Relaxed structures: Ba4P2FCl

Biaxial strain was applied to Ba4P2FCl in the (010) plane. Positive strain is tensile. Indices refer to the conventional cell of the ordered crystal (C2/m). On the hexagonal axes of the simpler crystal in which F and Cl aren't told apart, (010) is of the type {11-20}. The atoms and the rest of the lattice relaxed, so that the only stress is the imposed one.

Ba4P2FCl (C2/m), -0.5% biaxial strain in the (010) plane, relaxed in PBEsol (VASP):
{"group": "C2/m", "cell": {"a": 14.283, "b": 4.557, "c": 7.847, "beta": 100.44}, "sites": [["Ba", "4i", 0.1245, 0, 0.3878], ["Ba", "4i", 0.1326, 0.5, 0.8647], ["Cl", "2a", 0, 0, 0], ["F", "2d", 0, 0.5, 0.5], ["P", "4i", 0.2428, 0.5, 0.2501]]}

Ba4P2FCl (C2/m), +0.5% biaxial strain in the (010) plane, relaxed in PBEsol (VASP):
{"group": "C2/m", "cell": {"a": 14.427, "b": 4.526, "c": 7.926, "beta": 100.44}, "sites": [["Ba", "4i", 0.1252, 0, 0.3889], ["Ba", "4i", 0.1337, 0.5, 0.8675], ["Cl", "2a", 0, 0, 0], ["F", "2d", 0, 0.5, 0.5], ["P", "4i", 0.2433, 0.5, 0.2506]]}

Ba4P2FCl (C2/m), +1% biaxial strain in the (010) plane, relaxed in PBEsol (VASP):
{"group": "C2/m", "cell": {"a": 14.499, "b": 4.511, "c": 7.966, "beta": 100.44}, "sites": [["Ba", "4i", 0.1255, 0, 0.3895], ["Ba", "4i", 0.1343, 0.5, 0.8689], ["Cl", "2a", 0, 0, 0], ["F", "2d", 0, 0.5, 0.5], ["P", "4i", 0.2435, 0.5, 0.2509]]}

Ba4P2FCl (C2/m), +1% biaxial strain in the (010) plane, other dimensions held, relaxed in PBEsol (VASP):
{"group": "C2/m", "cell": {"a": 14.499, "b": 4.541, "c": 7.966, "beta": 100.44}, "sites": [["Ba", "4i", 0.1259, 0, 0.3888], ["Ba", "4i", 0.1343, 0.5, 0.8684], ["Cl", "2a", 0, 0, 0], ["F", "2d", 0, 0.5, 0.5], ["P", "4i", 0.2437, 0.5, 0.2507]]}
